Relaxed structures: Ga3AlP3As

In Ga3AlP3As, one Al atom in 4 was replaced by Zn or Pb. All runs used one cell of 32 atoms, in which the atoms and the lattice relaxed.

Zn substituting for Al in Ga3AlP3As (Pmm2), 1 in 4, relaxed in r2SCAN:
{"group": "Fmm2", "cell": {"a": 7.792, "b": 15.489, "c": 22.123}, "sites": [["Al", "4a", 0, 0, 0.7448], ["Al", "8c", 0, 0.2487, 0.2468], ["As", "8c", 0, 0.1232, 0.313], ["As", "8c", 0, 0.1248, 0.8129], ["Ga", "4a", 0, 0, 0.0015], ["Ga", "4a", 0, 0, 0.5011], ["Ga", "8c", 0, 0.2497, 0.0013], ["Ga", "16e", 0.2483, 0.1253, 0.3784], ["Ga", "16e", 0.2488, 0.1239, 0.6239], ["P", "8b", 0.25, 0.25, 0.1853], ["P", "8b", 0.25, 0.25, 0.4403], ["P", "8c", 0, 0.125, 0.0628], ["P", "8c", 0, 0.1253, 0.5621], ["P", "8d", 0.2494, 0, 0.1852], ["P", "8d", 0.2494, 0, 0.9399], ["Zn", "4a", 0, 0, 0.2443]]}

Zn substituting for Al in Ga3AlP3As (Pmm2), 1 in 4, relaxed in PBEsol:
{"group": "Fmm2", "cell": {"a": 7.766, "b": 15.472, "c": 22.064}, "sites": [["Al", "4a", 0, 0, 0.7448], ["Al", "8c", 0, 0.2487, 0.2469], ["As", "8c", 0, 0.1225, 0.3126], ["As", "8c", 0, 0.1247, 0.8129], ["Ga", "4a", 0, 0, 0.0016], ["Ga", "4a", 0, 0, 0.5011], ["Ga", "8c", 0, 0.2496, 0.0014], ["Ga", "16e", 0.2479, 0.1253, 0.3785], ["Ga", "16e", 0.2488, 0.1239, 0.6239], ["P", "8b", 0.25, 0.25, 0.1851], ["P", "8b", 0.25, 0.25, 0.4403], ["P", "8c", 0, 0.125, 0.0628], ["P", "8c", 0, 0.1253, 0.5621], ["P", "8d", 0.2483, 0, 0.1852], ["P", "8d", 0.2495, 0, 0.9399], ["Zn", "4a", 0, 0, 0.2445]]}

Pb substituting for Al in Ga3AlP3As (Pmm2), 1 in 4, relaxed in r2SCAN:
{"group": "Fmm2", "cell": {"a": 7.871, "b": 15.676, "c": 22.272}, "sites": [["Al", "4a", 0, 0, 0.7481], ["Al", "8c", 0, 0.2478, 0.747], ["As", "8c", 0, 0.1241, 0.8135], ["As", "8c", 0, 0.1359, 0.3192], ["Ga", "4a", 0, 0, 0.002], ["Ga", "4a", 0, 0, 0.5009], ["Ga", "8c", 0, 0.2493, 0.0008], ["Ga", "16e", 0.2456, 0.1271, 0.6216], ["Ga", "16e", 0.247, 0.126, 0.8805], ["P", "8b", 0.25, 0.25, 0.1856], ["P", "8b", 0.25, 0.25, 0.4413], ["P", "8c", 0, 0.1251, 0.0629], ["P", "8c", 0, 0.1271, 0.5601], ["P", "8d", 0.2184, 0, 0.6776], ["P", "8d", 0.2492, 0, 0.9405], ["Pb", "4a", 0, 0, 0.2434]]}

Pb substituting for Al in Ga3AlP3As (Pmm2), 1 in 4, relaxed in PBEsol:
{"group": "Fmm2", "cell": {"a": 7.861, "b": 15.627, "c": 22.212}, "sites": [["Al", "4a", 0, 0, 0.751], ["Al", "8c", 0, 0.2481, 0.7533], ["As", "8c", 0, 0.1247, 0.686], ["As", "8c", 0, 0.1346, 0.1813], ["Ga", "4a", 0, 0, 0.4979], ["Ga", "4a", 0, 0, 0.9989], ["Ga", "8c", 0, 0.249, 0.4992], ["Ga", "16e", 0.2455, 0.1272, 0.8786], ["Ga", "16e", 0.2474, 0.1258, 0.6193], ["P", "8b", 0.25, 0.25, 0.0586], ["P", "8b", 0.25, 0.25, 0.3146], ["P", "8c", 0, 0.125, 0.4369], ["P", "8c", 0, 0.1271, 0.9399], ["P", "8d", 0.2168, 0, 0.8224], ["P", "8d", 0.2492, 0, 0.5592], ["Pb", "4a", 0, 0, 0.258]]}
